HfNb2WN4 (Pmm2)

The starting structure is that of NbN (P6_3/mmc), with 1/4 of the Nb replaced by Hf and 1/4 of the Nb replaced by W in one ordered arrangement.

VASP relaxed the cell in PBEsol, with PBE PAW potentials (N, Nb_sv, Hf_pv, W_sv), a 520 eV cutoff, Gaussian smearing of 0.1 eV. A copy was also relaxed with the machine-learned potential PET-MAD-S 1.6.

Computing times, on virtual CPUs of a shared server
Method | k-points | One run
PBEsol (VASP) | 13×7×8 | 2.5 min on 2 CPUs
PET-MAD-S 1.6 | n/a | under 1 s on 1 CPU
One run is the wall time to compute the 8-atom cell from scratch, at fixed geometry with those k-points, plus any analysis of its bands, orbitals and charges, which differs between methods.

The density of states is a broadened average over interpolated bands, and can be 20% or more from the value at the Fermi level itself. The k-mesh alone can make changes of about 3% in the density of states, so its trend here is hardly resolved.

The crystal is orthorhombic (Pmm2). Its primitive cell in extended XYZ format, in Å:
8
Lattice="2.9565 0 0 0 5.5618 0 0 0 5.1072" pbc="T T T"
N 1.478 1.461 0.032
N 1.478 4.101 0.032
N 0 1.439 2.517
N 0 4.123 2.517
Nb 1.478 0 1.725
Nb 1.478 2.781 3.398
Hf 0 0 4.256
W 0 2.781 0.845

At 0 K, PET-MAD-S 1.6 finds no imaginary vibration in a supercell of 32 atoms.

Formation energy (eV/atom): PBEsol gives −1.230, PET-MAD-S 1.6 gives −1.180
Volume per atom (Å³): PBEsol gives 10.50, PET-MAD-S 1.6 gives 10.66
Bulk modulus (GPa): PET-MAD-S 1.6 gives 258
Density of states at E_F (states/eV per atom): PBEsol gives 0.21

It has no band gap in PBEsol.